Hf2Rh3Zn3 (P4mm)

The starting structure is that of TiRh3 (Pm-3m), with half of the Rh replaced by Zn and Ti replaced by Hf in one ordered arrangement.

PBE: plane-wave DFT (VASP), gave the structure
PET-OMAD-S: machine-learned potential, relaxed for itself

Computing times, on virtual CPUs of a shared server
Method | k-points | One run
PBE (VASP) | 9×9×4 | 5.3 min on 1 CPU
PET-OMAD-S | n/a | under 1 s on 1 CPU
One run is the wall time to compute the 8-atom cell from scratch, at fixed geometry with those k-points, plus any analysis of its bands, orbitals and charges, which differs between methods.

The density of states is a broadened average over interpolated bands, and can be 20% or more from the value at the Fermi level itself. The k-mesh alone can make changes of about 3% in the density of states, so its trend here is hardly resolved.

data_Hf2Rh3Zn3
_symmetry_space_group_name_H-M 'P4mm'
_symmetry_Int_Tables_number 99
_cell_length_a 3.977
_cell_length_b 3.977
_cell_length_c 8.086
_cell_angle_alpha 90
_cell_angle_beta 90
_cell_angle_gamma 90
loop_
_atom_site_label
_atom_site_fract_x
_atom_site_fract_y
_atom_site_fract_z
Zn1 0 0.5 0.7565
Zn2 0.5 0.5 0.4811
Rh1 0 0.5 0.2537
Rh2 0.5 0.5 0.0058
Hf1 0 0 0.0181
Hf2 0 0 0.4747

Property | PBE | PET-OMAD-S
Formation energy (eV/atom) | −0.542 | −0.552
Volume per atom (Å³) | 15.99 | 15.31
Bulk modulus (GPa) | n/a | 147
Density of states at E_F (states/eV per atom) | 0.46 | n/a

It has no band gap in PBE.

At 0 K, PET-OMAD-S finds no imaginary vibration in a supercell of 32 atoms.